Relaxed structures: Zn4SSe2Te

One point defect at a time was put into Zn4SSe2Te: Te vacancy; S interstitial; Se interstitial. The perfect cell has 32 atoms. Its lattice was held, and the atoms relaxed.

Zn4SSe2Te (P3m1), relaxed in PBE (VASP):
{"group": "P3m1", "cell": {"a": 4.081, "c": 13.402}, "sites": [["S", "1b", "1/3", "2/3", 0.804], ["Se", "1b", "1/3", "2/3", 0.3204], ["Se", "1c", "2/3", "1/3", 0.5674], ["Te", "1c", "2/3", "1/3", 0.0602], ["Zn", "1b", "1/3", "2/3", 0.5061], ["Zn", "1b", "1/3", "2/3", 0.9795], ["Zn", "1c", "2/3", "1/3", 0.2591], ["Zn", "1c", "2/3", "1/3", 0.7534]]}

A neutral Te vacancy in Zn4SSe2Te (P3m1), 32-atom cell, relaxed in PBE (VASP):
{"group": "P3m1", "cell": {"a": 8.163, "c": 13.402}, "sites": [["S", "1b", "1/3", "2/3", 0.1928], ["S", "3d", 0.3264, 0.1632, 0.1955], ["Se", "1a", 0, 0, 0.4405], ["Se", "1b", "1/3", "2/3", 0.6799], ["Se", "3d", 0.0001, 0.5, 0.4306], ["Se", "3d", 0.342, 0.171, 0.6828], ["Te", "3d", 0.5062, 0.0124, 0.9484], ["Zn", "1a", 0, 0, 0.2537], ["Zn", "1a", 0, 0, 0.696], ["Zn", "1b", "1/3", "2/3", 0.0131], ["Zn", "1b", "1/3", "2/3", 0.4924], ["Zn", "3d", 0.001, 0.5005, 0.2416], ["Zn", "3d", 0.0099, 0.505, 0.7524], ["Zn", "3d", 0.2511, 0.1255, 0.018], ["Zn", "3d", 0.3395, 0.1698, 0.4947]]}

A neutral S interstitial in Zn4SSe2Te (P3m1), 32-atom cell, relaxed in PBE (VASP):
33
Lattice="8.1625 0 0 -4.0813 7.069 0 0 0 13.4023" pbc="T T T"
Zn 0.185 2.343 0.336
Zn 2.038 5.806 0.303
Zn -2.115 5.866 0.315
S 5.048 2.571 2.083
S 3.055 2.868 2.574
S 1.838 5.992 2.637
S -0.031 2.363 2.67
S -2.21 5.899 2.677
Zn -0.163 4.713 3.33
Zn 1.849 1.063 3.431
Zn 6.209 1.107 3.405
Zn 3.806 4.939 3.471
Se -0.052 4.701 5.81
Se 2.009 1.14 5.885
Se 6.095 1.17 5.851
Se 4.056 4.731 5.894
Zn -0.01 2.36 6.648
Zn 4.042 2.351 6.64
Zn 1.98 5.867 6.644
Zn -2.051 5.878 6.706
Se 4.103 2.34 9.125
Se 0.056 2.36 9.115
Se 2.01 5.837 9.102
Se -2.03 5.878 9.168
Zn 6.176 1.141 9.803
Zn 4.075 4.715 9.925
Zn 2.07 1.16 9.998
Zn -0.012 4.687 9.999
Te 6.552 0.957 12.398
Te 4.086 4.635 12.557
Te 2.233 1.151 12.653
Te -0.036 4.683 12.664
Zn 4.52 2.188 13.246

A neutral Se interstitial in Zn4SSe2Te (P3m1), 32-atom cell, relaxed in PBE (VASP):
33
Lattice="8.1625 0 0 -4.0813 7.069 0 0 0 13.4023" pbc="T T T"
Zn -0.047 2.341 0.301
Zn 2.15 5.754 0.327
Zn -2.039 5.86 0.251
Se 3.092 2.474 1.908
S -0.128 2.334 2.635
S -1.992 5.868 2.598
S 2.103 5.868 2.679
Zn 1.755 1.013 3.312
Zn 0.03 4.667 3.341
Zn 6.273 1.026 3.444
S 4.592 2.629 3.536
Zn 4.212 4.967 3.531
Se 2.053 1.205 5.768
Se 0.018 4.735 5.81
Se 6.222 1.16 5.938
Se 4.088 4.876 5.989
Zn 4.132 2.42 6.443
Zn 0.063 2.392 6.654
Zn 1.995 5.915 6.739
Zn -1.974 5.964 6.665
Se 4.094 2.367 9.021
Se 0.002 2.398 9.113
Se -1.982 5.892 9.117
Se 2.024 5.886 9.178
Zn 2.047 1.197 9.804
Zn 4.109 4.721 9.839
Zn 6.121 1.196 9.877
Zn 0.015 4.712 10.006
Te 1.876 1.08 12.43
Te 6.217 1.02 12.536
Te 4.145 4.654 12.477
Te 0.038 4.694 12.663
Zn 4.08 2.174 13.136
